Crystal record: Zn2InSb2 (P-3m1)

The starting structure is a calculated one from the Alexandria database (agm002325468).

Method
r2SCAN: meta-GGA DFT (our DFT code), gave the structure
HSE06: hybrid DFT (our DFT code), relaxed for itself

Computing times, on virtual CPUs of a shared Intel Xeon server
Method | k-points | One run
r2SCAN (our DFT code) | 9×9×5 | 59 s on 1 CPU
OFR2 (VASP) | 9×9×5 | not given
r2SCAN+SOC (our DFT code) | 9×9×5 | 1.8 min on 1 CPU
HSE06 (our DFT code) | 7×7×4 | 1.7 min on 2 CPUs
One run is the wall time to compute the 5-atom cell from scratch, at fixed geometry with those k-points, plus any analysis of its bands, orbitals and charges, which differs between methods.

The plasma energy is the unscreened one, from the bands' slopes on the Fermi surface, which was sampled on a fine grid of its own, and not on the k-mesh. It is not the plasmon's energy, which is shifted by transitions between bands. Among metals that have been measured, Drude fits to optical data mostly come within 10% of such values for simple and noble metals. They are up to about 40% lower for transition metals and their compounds, and lower still for strongly correlated ones. The mean over directions is a root mean square. The product ρλ of resistivity and mean free path follows from the Fermi surface alone, which was sampled on a fine grid of its own, and not on the k-mesh. It assumes one mean free path λ for all electrons, and gives neither ρ nor λ by itself. The smaller it is, the less resistivity a thin film's or wire's surfaces add. As a guide to real films it is rough: among metals that have been measured, fits to resistivity against thickness match it for some, and are larger for most, at times tenfold. The mean over directions is a harmonic one. HSE06 tends to make a metal's bands too wide and its moments too large, so a GGA is often nearer to measurement.

Structure
data_Zn2InSb2
_symmetry_space_group_name_H-M 'P-3m1'
_symmetry_Int_Tables_number 164
_cell_length_a 4.362
_cell_length_b 4.362
_cell_length_c 7.598
_cell_angle_alpha 90
_cell_angle_beta 90
_cell_angle_gamma 120
loop_
_atom_site_label
_atom_site_fract_x
_atom_site_fract_y
_atom_site_fract_z
Zn1 0.3333 0.6667 0.3872
In1 0 0 0
Sb1 0.6667 0.3333 0.2496

Stability
At 0 K, PBEsol in our DFT code finds an imaginary vibration in a supercell of 160 atoms, which may only come from too few k-points, though PBEsol in the program VASP finds no imaginary vibration at the zone centre.

Properties
Formation energy (eV/atom): r2SCAN gives −0.044, HSE06 gives −0.055
Volume per atom (Å³): r2SCAN gives 25.04, HSE06 gives 25.33
Drude plasma energy (mean over directions), in eV: r2SCAN gives 4.62
Resistivity times mean free path, ρλ (mean over directions), in 10⁻¹⁶ Ω m²: r2SCAN gives 19.7

It has no band gap in r2SCAN. It has none in HSE06 either. Local-orbital PBEsol in the program SIESTA disagrees on the formation energy, giving 0.108 eV/atom.